Relaxed structures: CoCu3

In CoCu3, every Cu atom was replaced by Rh or Ag. Each began in the structure of CoCu3, and the atoms and the lattice relaxed within its symmetry.

CoRh3 (Cmmm), held on the lattice of CoCu3, spin-polarized, relaxed in PBEsol (VASP):
{"group": "Cmmm", "cell": {"a": 2.646, "b": 4.071, "c": 8.283}, "sites": [["Co", "2a", 0, 0, 0], ["Rh", "2d", 0, 0, 0.5], ["Rh", "4l", 0, 0.5, 0.2385]]}
